Relaxed structures: Mo2SSeTe2

One point defect at a time was put into Mo2SSeTe2: S vacancy; Se-on-Te antisite (site 1 of 2); Cu interstitial. The perfect cell has 24 atoms. Its lattice was held, and the atoms relaxed.

Mo2SSeTe2 (P3m1), relaxed in PBE+D3(BJ) (VASP):
{"group": "P3m1", "cell": {"a": 3.348, "c": 13.048}, "sites": [["Mo", "1a", 0, 0, 0.7477], ["Mo", "1b", "1/3", "2/3", 0.257], ["S", "1a", 0, 0, 0.371], ["Se", "1a", 0, 0, 0.1292], ["Te", "1b", "1/3", "2/3", 0.6036], ["Te", "1b", "1/3", "2/3", 0.8915]]}

A neutral S vacancy in Mo2SSeTe2 (P3m1), 24-atom cell, spin-polarized, relaxed in PBE+D3(BJ) (VASP):
{"group": "P3m1", "cell": {"a": 6.695, "c": 13.048}, "sites": [["Mo", "1a", 0, 0, 0.7467], ["Mo", "1b", "1/3", "2/3", 0.2572], ["Mo", "3d", 0.3358, 0.1679, 0.2585], ["Mo", "3d", 0.5007, 0.0014, 0.7465], ["S", "3d", 0.0026, 0.5013, 0.3706], ["Se", "1a", 0, 0, 0.1368], ["Se", "3d", 0.5025, 0.0049, 0.13], ["Te", "1b", "1/3", "2/3", 0.6029], ["Te", "1b", "1/3", "2/3", 0.8898], ["Te", "3d", 0.3326, 0.1663, 0.6019], ["Te", "3d", 0.3331, 0.1665, 0.891]]}

A neutral Se-on-Te antisite (site 1 of 2) in Mo2SSeTe2 (P3m1), 24-atom cell, relaxed in PBE+D3(BJ) (VASP):
{"group": "P3m1", "cell": {"a": 6.695, "c": 13.048}, "sites": [["Mo", "1a", 0, 0, 0.2572], ["Mo", "1c", "2/3", "1/3", 0.7494], ["Mo", "3d", 0.0002, 0.5001, 0.2565], ["Mo", "3d", 0.1641, 0.3282, 0.7499], ["S", "1c", "2/3", "1/3", 0.3706], ["S", "3d", 0.1669, 0.3338, 0.3707], ["Se", "1a", 0, 0, 0.8766], ["Se", "1c", "2/3", "1/3", 0.1289], ["Se", "3d", 0.1661, 0.3321, 0.1287], ["Te", "1a", 0, 0, 0.6026], ["Te", "3d", 0.0003, 0.5002, 0.8929], ["Te", "3d", 0.0009, 0.5005, 0.6061]]}

A neutral Cu interstitial in Mo2SSeTe2 (P3m1), 24-atom cell, relaxed in PBE+D3(BJ) (VASP):
{"group": "P3m1", "cell": {"a": 6.695, "c": 13.048}, "sites": [["Cu", "1b", "1/3", "2/3", 0.4602], ["Mo", "1a", 0, 0, 0.2458], ["Mo", "1c", "2/3", "1/3", 0.7513], ["Mo", "3d", 0.1656, 0.3311, 0.7482], ["Mo", "3d", 0.5017, 0.0034, 0.249], ["S", "1c", "2/3", "1/3", 0.3637], ["S", "3d", 0.1647, 0.3293, 0.3619], ["Se", "1c", "2/3", "1/3", 0.1213], ["Se", "3d", 0.1675, 0.335, 0.1212], ["Te", "1a", 0, 0, 0.6021], ["Te", "1a", 0, 0, 0.893], ["Te", "3d", 0.0012, 0.5006, 0.8922], ["Te", "3d", 0.5007, 0.0014, 0.6056]]}
